Relaxed structures: WCrSi4

Films of WCrSi4 with (100) faces were cut to different thicknesses. Each has the bulk's composition, and bare surfaces. Indices refer to the conventional cell of the ordered crystal (Cmmm). On the tetragonal axes of the simpler crystal in which Cr and W aren't told apart, (100) is of the type {110}. The in-plane lattice was held at the bulk's, and all atoms relaxed.

The (100) surface of WCrSi4 (Cmmm), 4.4 Å film, relaxed in LDA (VASP) (doubtful):
12
Lattice="4.4192 0 0 0 7.6412 0 0 0 15.2143" pbc="T T F"
Si 0 1.205 6.42
Si 2.21 2.456 6.427
Si 2.21 5.185 6.427
Si 0 6.437 6.42
W 0 3.821 6.594
Cr 2.21 0 6.817
Cr 2.21 3.821 8.398
W 0 0 8.621
Si 2.21 1.365 8.788
Si 0 2.616 8.795
Si 0 5.025 8.795
Si 2.21 6.276 8.788

The (100) surface of WCrSi4 (Cmmm), 6.6 Å film, relaxed in LDA (VASP) (doubtful):
18
Lattice="4.4192 0 0 0 7.6412 0 0 0 17.4286" pbc="T T F"
Si 0 1.207 6.418
Si 0 6.434 6.418
Si 2.21 2.517 6.547
Si 2.21 5.124 6.547
W 0 3.821 6.564
Cr 2.21 0 6.691
W 0 0 8.714
Si 2.21 1.274 8.714
Si 0 2.584 8.714
Cr 2.21 3.821 8.714
Si 0 5.057 8.714
Si 2.21 6.367 8.714
Cr 2.21 0 10.737
Si 2.21 2.517 10.882
W 0 3.821 10.865
Si 2.21 5.124 10.882
Si 0 1.207 11.01
Si 0 6.434 11.01

The (100) surface of WCrSi4 (Cmmm), 8.9 Å film, relaxed in LDA (VASP) (doubtful):
24
Lattice="4.4192 0 0 0 7.6412 0 0 0 19.643" pbc="T T F"
Si 0 1.203 6.425
Si 0 6.438 6.425
Si 2.21 2.514 6.537
Si 2.21 5.127 6.537
W 0 3.821 6.55
Cr 2.21 0 6.702
W 0 0 8.728
Si 2.21 1.278 8.733
Si 0 2.578 8.681
Cr 2.21 3.821 8.728
Si 0 5.063 8.681
Si 2.21 6.363 8.733
Cr 2.21 0 10.915
Si 2.21 2.543 10.91
W 0 3.821 10.915
Si 2.21 5.098 10.91
Si 0 1.242 10.962
Si 0 6.399 10.962
Cr 2.21 3.821 12.94
W 0 0 13.093
Si 2.21 1.307 13.106
Si 2.21 6.335 13.106
Si 0 2.618 13.218
Si 0 5.024 13.218
